Ta2WCo12 (I4/m)

Ta2WCo12 was derived from TaNi4 (I4/m) by replacing Ni by Co, then replacing 33.3% of the Ta by W in an ordered pattern.

Structure relaxed by PBEsol in the program VASP. Also run on that structure: r2SCAN (VASP) and MS0 (VASP). Relaxed separately: the machine-learned potential PET-OMat-S.

Computing times, on virtual CPUs of a shared Intel Xeon server
Method | k-points | One run
PBEsol (VASP) | 7×7×7 | not given
r2SCAN (VASP) | 7×7×7 | not given
MS0 (VASP) | 7×7×7 | not given
PET-OMat-S | n/a | under 1 s on 1 CPU
PBEsol+DMFT (w2dynamics) | 6×6×6 | 17 min on 8 CPUs
One run is the wall time to compute the 15-atom cell from scratch, at fixed geometry with those k-points, plus any analysis of its bands, orbitals and charges, which differs between methods. DMFT's k-points and times are for primitive cells, which can have fewer atoms, and one run covers its bands and all the iterations of its loop.

MS0 is the first meta-GGA “made simple”. The density of states is a broadened average over interpolated bands, and can be 20% or more from the value at the Fermi level itself. The spins were started parallel, and another order may lie lower.

data_Ta2WCo12
_symmetry_space_group_name_H-M 'I4/m'
_symmetry_Int_Tables_number 87
_cell_length_a 5.678
_cell_length_b 5.678
_cell_length_c 10.576
_cell_angle_alpha 90
_cell_angle_beta 90
_cell_angle_gamma 90
loop_
_atom_site_label
_atom_site_fract_x
_atom_site_fract_y
_atom_site_fract_z
Co1 0.188 0.4013 0
Co2 0.3097 0.0917 0.165
W1 0 0 0
Ta1 0 0 0.3334

Property | Method and value
Formation energy (eV/atom) | PBEsol gives −0.061, PET-OMat-S gives −0.047
Spin moment per atom (μB) | PBEsol gives 0.68, r2SCAN gives 1.09, MS0 gives 1.11
Volume per atom (Å³) | PBEsol gives 11.37, PET-OMat-S gives 11.84
Bulk modulus (GPa) | PET-OMat-S gives 196
Density of states within 0.4 eV of E_F (states/eV per atom) | PBEsol gives 1.34, r2SCAN gives 0.85, MS0 gives 0.70

It has no band gap in PBEsol, and the states at the Fermi level are mainly Co d. Dynamical mean-field theory (PBEsol+DMFT in w2dynamics; U = 7.3 eV and J = 0.88 eV on Co d) describes the paramagnet at 600 K. Such results depend on U and J. The paramagnet is a Fermi liquid. It has a mass enhancement of 1.7 and no large unscreened d moment.

At 0 K, PET-OMat-S finds no imaginary vibration at the zone centre.